Relaxed structures: CoNiGeSi

Films of CoNiGeSi with (001) faces were cut to different thicknesses. Each has the bulk's composition, and bare surfaces. Indices refer to the conventional cell of the ordered crystal (P21/m). The in-plane lattice was held at the bulk's, and all atoms relaxed.

CoNiGeSi (P21/m), relaxed in PBE (VASP):
{"group": "P2_1/m", "cell": {"a": 5.248, "b": 3.277, "c": 5.947, "beta": 90.44}, "sites": [["Co", "2e", 0.4918, 0.25, 0.687], ["Ge", "2e", 0.3147, 0.25, 0.0771], ["Ni", "2e", 0.0018, 0.75, 0.21], ["Si", "2e", 0.1987, 0.75, 0.5738]]}

The (001) surface of CoNiGeSi (P21/m), 5.9 Å film, relaxed in PBE (VASP):
8
Lattice="3.2777 0 0 0 5.2472 0 0 0 18.028" pbc="T T F"
Ge 2.458 1.664 6.619
Ni 0.819 0.054 7.435
Co 0.819 2.651 7.917
Si 2.458 4.143 8.49
Si 0.819 1.059 9.538
Co 2.458 2.551 10.111
Ni 2.458 5.148 10.593
Ge 0.819 3.538 11.409

The (001) surface of CoNiGeSi (P21/m), 11.9 Å film, relaxed in PBE (VASP):
16
Lattice="3.2777 0 0 0 5.2472 0 0 0 23.9739" pbc="T T F"
Ge 2.458 1.617 6.643
Ni 0.819 0.013 7.381
Co 0.819 2.659 7.907
Si 2.458 4.181 8.554
Si 0.819 1.029 9.466
Co 2.458 2.549 10.129
Ni 2.458 5.207 10.734
Ge 0.819 3.567 11.521
Ge 2.458 1.59 12.453
Ni 0.819 5.197 13.239
Co 0.819 2.607 13.845
Si 2.458 4.128 14.508
Si 0.819 0.976 15.42
Co 2.458 2.498 16.067
Ni 2.458 5.144 16.593
Ge 0.819 3.54 17.331

The (001) surface of CoNiGeSi (P21/m), 17.8 Å film, relaxed in PBE (VASP):
24
Lattice="3.2777 0 0 0 5.2472 0 0 0 29.9198" pbc="T T F"
Ge 2.458 1.609 6.647
Ni 0.819 0.009 7.385
Co 0.819 2.658 7.909
Si 2.458 4.181 8.564
Si 0.819 1.027 9.471
Co 2.458 2.546 10.127
Ni 2.458 5.205 10.747
Ge 0.819 3.557 11.531
Ge 2.458 1.596 12.459
Ni 0.819 5.199 13.238
Co 0.819 2.607 13.849
Si 2.458 4.141 14.519
Si 0.819 0.97 15.401
Co 2.458 2.504 16.071
Ni 2.458 5.159 16.681
Ge 0.819 3.515 17.461
Ge 2.458 1.554 18.389
Ni 0.819 5.153 19.173
Co 0.819 2.565 19.793
Si 2.458 4.084 20.448
Si 0.819 0.93 21.356
Co 2.458 2.454 22.011
Ni 2.458 5.103 22.534
Ge 0.819 3.503 23.272
